Relaxed structures: PuIn

Films of PuIn were cut with (110) or (101) faces. Each has the bulk's composition, and bare surfaces. The in-plane lattice was held at the bulk's, and all atoms relaxed.

PuIn (P4/mmm), spin-polarized, relaxed in r2SCAN:
{"group": "P4/mmm", "cell": {"a": 3.245, "c": 4.949}, "sites": [["In", "1c", 0.5, 0.5, 0], ["Pu", "1b", 0, 0, 0.5]]}

The (101) surface of PuIn (P4/mmm), 10.5 Å film, spin-polarized, relaxed in PBEsol:
8
Lattice="5.8309 0 0 0 3.1056 0 0 0 20.8949" pbc="T T F"
In 5.056 1.553 6.423
Pu 2.146 0 6.538
In 3.336 1.553 9.111
Pu 0.395 0 9.157
Pu 4.556 0 11.738
In 1.615 1.553 11.783
Pu 2.805 0 14.357
In 5.726 1.553 14.472
